Relaxed structures: CoNi8

In CoNi8, one Ni atom in 24 (next to 1 Co and 11 Ni) was replaced by Al, Pd or Ag. All runs used one cell of 27 atoms, in which the atoms and the lattice relaxed.

Al substituting for Ni (next to 1 Co and 11 Ni) in CoNi8 (I4/mmm), 1 in 24, spin-polarized, relaxed in PBEsol:
{"group": "Imm2", "cell": {"a": 7.363, "b": 10.408, "c": 7.366}, "sites": [["Al", "2a", 0, 0, 0.664], ["Co", "2a", 0, 0, 0.0043], ["Co", "4d", 0, 0.3329, 0.0003], ["Ni", "2a", 0, 0, 0.3306], ["Ni", "4c", 0.1643, 0.5, 0.1654], ["Ni", "4c", 0.1656, 0.5, 0.8351], ["Ni", "4c", 0.1682, 0.5, 0.5004], ["Ni", "4d", 0, 0.333, 0.6683], ["Ni", "4d", 0, 0.3336, 0.3323], ["Ni", "8e", 0.1653, 0.1674, 0.1652], ["Ni", "8e", 0.1658, 0.1662, 0.8352], ["Ni", "8e", 0.1682, 0.1676, 0.499]]}

Al substituting for Ni (next to 1 Co and 11 Ni) in CoNi8 (I4/mmm), 1 in 24, spin-polarized, relaxed in r2SCAN:
{"group": "Imm2", "cell": {"a": 7.388, "b": 10.492, "c": 7.39}, "sites": [["Al", "2a", 0, 0, 0.6639], ["Co", "2a", 0, 0, 0.0028], ["Co", "4d", 0, 0.3325, 0.0008], ["Ni", "2a", 0, 0, 0.3316], ["Ni", "4c", 0.1646, 0.5, 0.1653], ["Ni", "4c", 0.1658, 0.5, 0.8355], ["Ni", "4c", 0.1689, 0.5, 0.5], ["Ni", "4d", 0, 0.3331, 0.6683], ["Ni", "4d", 0, 0.3338, 0.3322], ["Ni", "8e", 0.165, 0.1674, 0.1651], ["Ni", "8e", 0.1654, 0.1666, 0.835], ["Ni", "8e", 0.168, 0.1676, 0.4992]]}

Pd substituting for Ni (next to 1 Co and 11 Ni) in CoNi8 (I4/mmm), 1 in 24, spin-polarized, relaxed in PBEsol:
{"group": "Imm2", "cell": {"a": 7.386, "b": 10.448, "c": 7.39}, "sites": [["Co", "2a", 0, 0, 0.0059], ["Co", "4d", 0, 0.3335, 0.9998], ["Ni", "2a", 0, 0, 0.3275], ["Ni", "4c", 0.1608, 0.5, 0.1651], ["Ni", "4c", 0.1651, 0.5, 0.8346], ["Ni", "4c", 0.1677, 0.5, 0.5], ["Ni", "4d", 0, 0.3335, 0.6678], ["Ni", "4d", 0, 0.3335, 0.3324], ["Ni", "8e", 0.1653, 0.1667, 0.1654], ["Ni", "8e", 0.1674, 0.169, 0.8373], ["Ni", "8e", 0.1702, 0.1691, 0.4975], ["Pd", "2a", 0, 0, 0.6668]]}

Pd substituting for Ni (next to 1 Co and 11 Ni) in CoNi8 (I4/mmm), 1 in 24, spin-polarized, relaxed in r2SCAN:
{"group": "Imm2", "cell": {"a": 7.414, "b": 10.538, "c": 7.42}, "sites": [["Co", "2a", 0, 0, 0.0065], ["Co", "4d", 0, 0.3337, 0.9996], ["Ni", "2a", 0, 0, 0.3271], ["Ni", "4c", 0.1604, 0.5, 0.1649], ["Ni", "4c", 0.1647, 0.5, 0.8346], ["Ni", "4c", 0.1676, 0.5, 0.5], ["Ni", "4d", 0, 0.3336, 0.6677], ["Ni", "4d", 0, 0.3336, 0.3326], ["Ni", "8e", 0.1651, 0.1668, 0.1652], ["Ni", "8e", 0.1672, 0.1692, 0.8377], ["Ni", "8e", 0.1704, 0.1693, 0.4973], ["Pd", "2a", 0, 0, 0.6666]]}

Ag substituting for Ni (next to 1 Co and 11 Ni) in CoNi8 (I4/mmm), 1 in 24, spin-polarized, relaxed in PBEsol:
{"group": "Imm2", "cell": {"a": 7.4, "b": 10.466, "c": 7.403}, "sites": [["Ag", "2a", 0, 0, 0.3348], ["Co", "2a", 0, 0, 0.9912], ["Co", "4d", 0, 0.3333, 0.9999], ["Ni", "2a", 0, 0, 0.6745], ["Ni", "4c", 0.159, 0.5, 0.8348], ["Ni", "4c", 0.1653, 0.5, 0.165], ["Ni", "4c", 0.1679, 0.5, 0.5], ["Ni", "4d", 0, 0.3331, 0.332], ["Ni", "4d", 0, 0.3335, 0.6676], ["Ni", "8e", 0.1653, 0.1669, 0.8346], ["Ni", "8e", 0.1683, 0.1695, 0.162], ["Ni", "8e", 0.1711, 0.1704, 0.5036]]}

Ag substituting for Ni (next to 1 Co and 11 Ni) in CoNi8 (I4/mmm), 1 in 24, spin-polarized, relaxed in r2SCAN:
{"group": "Imm2", "cell": {"a": 7.43, "b": 10.554, "c": 7.436}, "sites": [["Ag", "2a", 0, 0, 0.6648], ["Co", "2a", 0, 0, 0.0096], ["Co", "4d", 0, 0.3335, 0.9998], ["Ni", "2a", 0, 0, 0.3247], ["Ni", "4c", 0.1583, 0.5, 0.1649], ["Ni", "4c", 0.1649, 0.5, 0.8353], ["Ni", "4c", 0.1678, 0.5, 0.4999], ["Ni", "4d", 0, 0.3331, 0.6681], ["Ni", "4d", 0, 0.3337, 0.3326], ["Ni", "8e", 0.165, 0.1668, 0.1653], ["Ni", "8e", 0.1682, 0.1696, 0.8385], ["Ni", "8e", 0.1714, 0.1709, 0.4961]]}
